Relaxed structures: HfTi7N8

Biaxial strain was applied to HfTi7N8 in the (100) plane. Positive strain is tensile. Indices refer to the conventional cell of the ordered crystal (P2/m). On the cubic axes of the simpler crystal in which Ti and Hf aren't told apart, (100) is of the type {311}. The atoms and the rest of the lattice relaxed, so that the only stress is the imposed one.

HfTi7N8 (P2/m), relaxed in r2SCAN (VASP):
{"group": "P2/m", "cell": {"a": 5.247, "b": 3.028, "c": 10.032, "beta": 99.9}, "sites": [["Hf", "1f", 0, 0.5, 0.5], ["N", "2m", 0.1268, 0, 0.3695], ["N", "2m", 0.3735, 0, 0.1225], ["N", "2n", 0.1253, 0.5, 0.8765], ["N", "2n", 0.3798, 0.5, 0.6283], ["Ti", "1a", 0, 0, 0], ["Ti", "1e", 0.5, 0.5, 0], ["Ti", "1g", 0.5, 0, 0.5], ["Ti", "2m", 0.257, 0, 0.756], ["Ti", "2n", 0.2539, 0.5, 0.2473]]}

HfTi7N8 (P2/m), relaxed in LDA (SIESTA):
{"group": "P2/m", "cell": {"a": 5.176, "b": 2.988, "c": 9.907, "beta": 99.94}, "sites": [["Hf", "1f", 0, 0.5, 0.5], ["N", "2m", 0.1281, 0, 0.368], ["N", "2m", 0.374, 0, 0.1224], ["N", "2n", 0.1257, 0.5, 0.8767], ["N", "2n", 0.3819, 0.5, 0.629], ["Ti", "1a", 0, 0, 0], ["Ti", "1e", 0.5, 0.5, 0], ["Ti", "1g", 0.5, 0, 0.5], ["Ti", "2m", 0.2557, 0, 0.7555], ["Ti", "2n", 0.2525, 0.5, 0.2465]]}

HfTi7N8 (P2/m), -0.5% biaxial strain in the (100) plane, relaxed in PBEsol (VASP):
{"group": "P2/m", "cell": {"a": 5.221, "b": 2.989, "c": 9.909, "beta": 99.96}, "sites": [["Hf", "1f", 0, 0.5, 0.5], ["N", "2m", 0.128, 0, 0.3681], ["N", "2m", 0.3736, 0, 0.1223], ["N", "2n", 0.1253, 0.5, 0.8765], ["N", "2n", 0.3811, 0.5, 0.6287], ["Ti", "1a", 0, 0, 0], ["Ti", "1e", 0.5, 0.5, 0], ["Ti", "1g", 0.5, 0, 0.5], ["Ti", "2m", 0.2567, 0, 0.7559], ["Ti", "2n", 0.2537, 0.5, 0.2469]]}

HfTi7N8 (P2/m), -0.5% biaxial strain in the (100) plane, relaxed in r2SCAN (VASP):
{"group": "P2/m", "cell": {"a": 5.264, "b": 3.013, "c": 9.982, "beta": 99.91}, "sites": [["Hf", "1f", 0, 0.5, 0.5], ["N", "2m", 0.127, 0, 0.3692], ["N", "2m", 0.3733, 0, 0.1224], ["N", "2n", 0.125, 0.5, 0.8764], ["N", "2n", 0.3795, 0.5, 0.6282], ["Ti", "1a", 0, 0, 0], ["Ti", "1e", 0.5, 0.5, 0], ["Ti", "1g", 0.5, 0, 0.5], ["Ti", "2m", 0.2575, 0, 0.7563], ["Ti", "2n", 0.2547, 0.5, 0.2475]]}

HfTi7N8 (P2/m), -0.5% biaxial strain in the (100) plane, relaxed in LDA (SIESTA):
{"group": "P2/m", "cell": {"a": 5.192, "b": 2.973, "c": 9.858, "beta": 99.97}, "sites": [["Hf", "1f", 0, 0.5, 0.5], ["N", "2m", 0.1283, 0, 0.3678], ["N", "2m", 0.3738, 0, 0.1223], ["N", "2n", 0.1255, 0.5, 0.8766], ["N", "2n", 0.3816, 0.5, 0.6289], ["Ti", "1a", 0, 0, 0], ["Ti", "1e", 0.5, 0.5, 0], ["Ti", "1g", 0.5, 0, 0.5], ["Ti", "2m", 0.2562, 0, 0.7556], ["Ti", "2n", 0.2532, 0.5, 0.2467]]}

HfTi7N8 (P2/m), -1% biaxial strain in the (100) plane, relaxed in PBEsol (VASP):
{"group": "P2/m", "cell": {"a": 5.238, "b": 2.974, "c": 9.86, "beta": 99.99}, "sites": [["Hf", "1f", 0, 0.5, 0.5], ["N", "2m", 0.1282, 0, 0.3679], ["N", "2m", 0.3734, 0, 0.1222], ["N", "2n", 0.1251, 0.5, 0.8764], ["N", "2n", 0.3808, 0.5, 0.6286], ["Ti", "1a", 0, 0, 0], ["Ti", "1e", 0.5, 0.5, 0], ["Ti", "1g", 0.5, 0, 0.5], ["Ti", "2m", 0.2573, 0, 0.7562], ["Ti", "2n", 0.2545, 0.5, 0.247]]}

HfTi7N8 (P2/m), -1% biaxial strain in the (100) plane, relaxed in r2SCAN (VASP):
{"group": "P2/m", "cell": {"a": 5.28, "b": 2.998, "c": 9.931, "beta": 99.92}, "sites": [["Hf", "1f", 0, 0.5, 0.5], ["N", "2m", 0.1272, 0, 0.369], ["N", "2m", 0.3731, 0, 0.1223], ["N", "2n", 0.1248, 0.5, 0.8763], ["N", "2n", 0.3791, 0.5, 0.6281], ["Ti", "1a", 0, 0, 0], ["Ti", "1e", 0.5, 0.5, 0], ["Ti", "1g", 0.5, 0, 0.5], ["Ti", "2m", 0.2581, 0, 0.7566], ["Ti", "2n", 0.2556, 0.5, 0.2477]]}

HfTi7N8 (P2/m), -1% biaxial strain in the (100) plane, relaxed in LDA (SIESTA):
{"group": "P2/m", "cell": {"a": 5.209, "b": 2.958, "c": 9.809, "beta": 100.02}, "sites": [["Hf", "1f", 0, 0.5, 0.5], ["N", "2m", 0.1285, 0, 0.3676], ["N", "2m", 0.3736, 0, 0.1222], ["N", "2n", 0.1252, 0.5, 0.8765], ["N", "2n", 0.3814, 0.5, 0.6287], ["Ti", "1a", 0, 0, 0], ["Ti", "1e", 0.5, 0.5, 0], ["Ti", "1g", 0.5, 0, 0.5], ["Ti", "2m", 0.2568, 0, 0.7558], ["Ti", "2n", 0.254, 0.5, 0.2468]]}

HfTi7N8 (P2/m), -1.5% biaxial strain in the (100) plane, relaxed in PBEsol (VASP):
{"group": "P2/m", "cell": {"a": 5.256, "b": 2.959, "c": 9.81, "beta": 100.04}, "sites": [["Hf", "1f", 0, 0.5, 0.5], ["N", "2m", 0.1284, 0, 0.3677], ["N", "2m", 0.3732, 0, 0.1221], ["N", "2n", 0.1248, 0.5, 0.8763], ["N", "2n", 0.3805, 0.5, 0.6285], ["Ti", "1a", 0, 0, 0], ["Ti", "1e", 0.5, 0.5, 0], ["Ti", "1g", 0.5, 0, 0.5], ["Ti", "2m", 0.2579, 0, 0.7564], ["Ti", "2n", 0.2553, 0.5, 0.2472]]}

HfTi7N8 (P2/m), -1.5% biaxial strain in the (100) plane, relaxed in r2SCAN (VASP):
{"group": "P2/m", "cell": {"a": 5.297, "b": 2.983, "c": 9.881, "beta": 99.95}, "sites": [["Hf", "1f", 0, 0.5, 0.5], ["N", "2m", 0.1274, 0, 0.3688], ["N", "2m", 0.3729, 0, 0.1222], ["N", "2n", 0.1245, 0.5, 0.8762], ["N", "2n", 0.3788, 0.5, 0.628], ["Ti", "1a", 0, 0, 0], ["Ti", "1e", 0.5, 0.5, 0], ["Ti", "1g", 0.5, 0, 0.5], ["Ti", "2m", 0.2586, 0, 0.7568], ["Ti", "2n", 0.2563, 0.5, 0.2479]]}

HfTi7N8 (P2/m), -1.5% biaxial strain in the (100) plane, relaxed in LDA (SIESTA):
{"group": "P2/m", "cell": {"a": 5.227, "b": 2.943, "c": 9.759, "beta": 100.08}, "sites": [["Hf", "1f", 0, 0.5, 0.5], ["N", "2m", 0.1287, 0, 0.3674], ["N", "2m", 0.3733, 0, 0.1221], ["N", "2n", 0.1249, 0.5, 0.8764], ["N", "2n", 0.3811, 0.5, 0.6286], ["Ti", "1a", 0, 0, 0], ["Ti", "1e", 0.5, 0.5, 0], ["Ti", "1g", 0.5, 0, 0.5], ["Ti", "2m", 0.2573, 0, 0.756], ["Ti", "2n", 0.2547, 0.5, 0.2469]]}

HfTi7N8 (P2/m), -1.5% biaxial strain in the (100) plane, other dimensions held, relaxed in PBEsol (VASP):
{"group": "P2/m", "cell": {"a": 5.202, "b": 2.959, "c": 9.81, "beta": 99.78}, "sites": [["Hf", "1f", 0, 0.5, 0.5], ["N", "2m", 0.1283, 0, 0.3675], ["N", "2m", 0.3734, 0, 0.1221], ["N", "2n", 0.1251, 0.5, 0.8765], ["N", "2n", 0.3811, 0.5, 0.6287], ["Ti", "1a", 0, 0, 0], ["Ti", "1e", 0.5, 0.5, 0], ["Ti", "1g", 0.5, 0, 0.5], ["Ti", "2m", 0.2571, 0, 0.7559], ["Ti", "2n", 0.2542, 0.5, 0.2468]]}

HfTi7N8 (P2/m), -1.5% biaxial strain in the (100) plane, other dimensions held, relaxed in r2SCAN (VASP):
{"group": "P2/m", "cell": {"a": 5.245, "b": 2.983, "c": 9.881, "beta": 99.76}, "sites": [["Hf", "1f", 0, 0.5, 0.5], ["N", "2m", 0.1273, 0, 0.3687], ["N", "2m", 0.3731, 0, 0.1222], ["N", "2n", 0.1247, 0.5, 0.8763], ["N", "2n", 0.3795, 0.5, 0.6282], ["Ti", "1a", 0, 0, 0], ["Ti", "1e", 0.5, 0.5, 0], ["Ti", "1g", 0.5, 0, 0.5], ["Ti", "2m", 0.2578, 0, 0.7563], ["Ti", "2n", 0.2553, 0.5, 0.2474]]}

HfTi7N8 (P2/m), -1.5% biaxial strain in the (100) plane, other dimensions held, relaxed in LDA (SIESTA):
{"group": "P2/m", "cell": {"a": 5.173, "b": 2.943, "c": 9.759, "beta": 99.79}, "sites": [["Hf", "1f", 0, 0.5, 0.5], ["N", "2m", 0.1286, 0, 0.3673], ["N", "2m", 0.3737, 0, 0.1221], ["N", "2n", 0.1252, 0.5, 0.8765], ["N", "2n", 0.3816, 0.5, 0.6288], ["Ti", "1a", 0, 0, 0], ["Ti", "1e", 0.5, 0.5, 0], ["Ti", "1g", 0.5, 0, 0.5], ["Ti", "2m", 0.2564, 0, 0.7556], ["Ti", "2n", 0.2536, 0.5, 0.2465]]}
